Crystal record: RbBe3FeF9 (P1)

The starting structure is that of KBe3ZnF9 (P-6c2), with Zn replaced by Fe, and K replaced by Rb.

VASP relaxed the atoms and the lattice in PBE+U, with PBE PAW potentials (Be, F, Fe_pv, Rb_sv), a 520 eV cutoff, Gaussian smearing of 0.05 eV, U = 5.3 eV on Fe d and 4×4×2 k-points along the computed cell's own vectors. r2SCAN was run once at that geometry, with no U, from the same starting spins. The spins are collinear and spin–orbit coupling is left out, so no moment has an orbital part. An atom's moment is the part within a sphere round it, so the atoms' moments needn't add up to the cell's. In a test, such moments on V to Ni lay typically 0.2 to 0.4 μB from measured ordered moments. In a test, a search of spin orders like the one below ended with antiparallel spins for three in four known antiferromagnets, and with parallel ones for seven in eight ferromagnets.

Computing times, on virtual CPUs of a shared Intel Xeon server
Method | k-points | Work | Runs | Total CPU time
PBE+U (VASP) | 4×4×2 | 1 cell of 28 atoms, relaxed | 14 | 24 h
r2SCAN (VASP) | 4×4×2 | 1 cell of 28 atoms, fixed geometry | 1 | 2.7 h
A total includes any relaxation, mostly from another method's geometry, and further runs for band edges, spin states, other properties or references, whose cells and meshes can differ.

The relaxed crystal lies within 0.1 Å of the higher symmetry Cc. In a test of crystals so near a higher symmetry, about one in twenty had stopped over 1 meV per atom short of its minimum. The PBE+U formation energy is against the pure elements, each relaxed by the same method but with no U on Fe. It includes the fitted corrections of Wang et al. (2021) that the Materials Project uses: −0.462 eV for each F and −2.256 eV for each Fe. In a test on known compounds, such values lay typically 0.05 eV per atom from measured enthalpies, and over 0.18 in one case of ten. It doesn't show whether the crystal is stable against other compounds.

The crystal is triclinic (P1). Its 28-atom cell in fractional coordinates:
a, b, c = 6.836, 6.826, 9.914 Å; α, β, γ = 90.57°, 90.03°, 120.16°
Be 0.2113 0.9359 0.249
Be 0.2088 0.2739 0.7488
Be 0.7246 0.9363 0.7491
Be 0.061 0.7892 0.7505
Be 0.0647 0.2725 0.2484
Be 0.727 0.7873 0.25
F 0.0858 0.676 0.6212
F 0.5852 0.912 0.6193
F 0.3264 0.4069 0.621
F 0.3278 0.917 0.377
F 0.2397 0.1834 0.2469
F 0.9476 0.7604 0.2477
F 0.8179 0.0527 0.2536
F 0.8132 0.7617 0.747
F 0.9446 0.1845 0.747
F 0.236 0.0546 0.7537
F 0.325 0.9112 0.1188
F 0.5936 0.6713 0.3786
F 0.0931 0.4144 0.3784
F 0.0799 0.4047 0.1203
F 0.5902 0.6744 0.1203
F 0.0776 0.674 0.8795
F 0.59 0.9172 0.8774
F 0.3226 0.4152 0.8792
Fe 0.3304 0.6662 0.9994
Fe 0.3352 0.6661 0.4993
Rb 0.6665 0.3345 0.9992
Rb 0.6685 0.3355 0.4995

Spin moments in μB, in the same order of atoms:
PBE+U: 0.00 0.00 0.00 0.00 0.00 0.00 0.02 0.02 0.02 0.01 0.00 0.00 0.00 0.00 0.00 0.00 0.02 0.02 0.02 0.02 0.01 0.02 0.01 0.02 3.80 3.80 0.00 0.00
r2SCAN: 0.00 0.00 0.00 0.00 0.00 0.00 0.02 0.04 0.02 0.02 0.00 0.00 0.00 0.00 0.00 0.00 0.04 0.02 0.04 0.02 0.02 0.02 0.02 0.04 3.72 3.72 0.00 0.00

Net spin moment of the 28-atom cell: PBE+U gives 8.00 μB, r2SCAN gives 8.00 μB
Formation energy: PBE+U gives −3.326 eV/atom
Volume: PBE+U gives 14.28 Å³ per atom

In PBE+U the state given has parallel spins, and a gap at the computed k-points. Its spins started with sizes of 5 μB on Fe. The crystal was first relaxed from a start with parallel spins, and one other pattern of signs was then tried at that geometry. The first state was taken further. The other had antiparallel spins that cancel, and lay within 1 meV per atom of Fe of it, above or below. So small a difference leaves the true order open. While the symmetry was kept, the lowest of these states had partly filled d levels and no gap. So it was relaxed again with no symmetry, which lets the d orbitals fill otherwise. That lowered it by 84 meV per atom, and gave the structure and values here. The orders weren't compared again. Any distortions of under 0.02 Å were then averaged out. The crystal started in the space group P-6c2 and ended in P1. That change may belong to this one state at 0 K, and need not be seen in a sample.